Crystal record: CaCdAsBr (P-6m2)

CaCdAsBr was modelled from MgCdAsCl (P3m1; itself made from CdSe by substitution) by replacing Mg by Ca, then replacing Cl by Br.

Structure relaxed by PBEsol in the program VASP. Also run on that structure: the hybrid PBEsol0 (VASP). Relaxed separately: the machine-learned potential MACE-MPA-0 and LDA (Quantum ESPRESSO).

Computing times, on virtual CPUs of a shared server
Method | k-points | One run
PBEsol (VASP) | 7×7×5 | not given
LDA (Quantum ESPRESSO) | 7×7×5 | 4.9 min on 1 CPU
PBEsol0 (VASP) | 4×4×3 | not given
MACE-MPA-0 | n/a | under 1 s on 1 CPU
One run is the wall time to compute the 4-atom cell from scratch, at fixed geometry with those k-points, plus any analysis of its bands, orbitals and charges, which differs between methods.

The formation energy's elemental references include the Br2 molecule.

Property | Method and value
Band gap (eV) | PBEsol gives 0.00, PBEsol0 gives 1.10, LDA gives 0.00
Formation energy (eV/atom) | PBEsol gives −0.907, MACE-MPA-0 gives −0.968
Volume per atom (Å³) | PBEsol gives 29.90, MACE-MPA-0 gives 31.17, LDA gives 28.49
Bulk modulus (GPa) | PBEsol gives 39, MACE-MPA-0 gives 39
Highest TO phonon at Γ (cm⁻¹) | PBEsol gives 227, MACE-MPA-0 gives 214

It has no band gap in PBEsol.

At 0 K, PBEsol finds no imaginary vibration at the zone centre, though MACE-MPA-0 finds a vibration that is very soft or unstable.

The crystal is hexagonal (P-6m2). Its primitive cell in extended XYZ format, in Å:
4
Lattice="4.7786 0 0 -2.3893 4.1384 0 0 0 6.0477" pbc="T T T"
Ca 2.389 1.379 5.672
Br 0 0 5.672
As 2.389 1.379 2.648
Cd 0 0 2.648

Ca has 2 As at 3.02 and 3 Br at 2.76 Å; Cd has 3 As at 2.76 and 2 Br at 3.02 Å.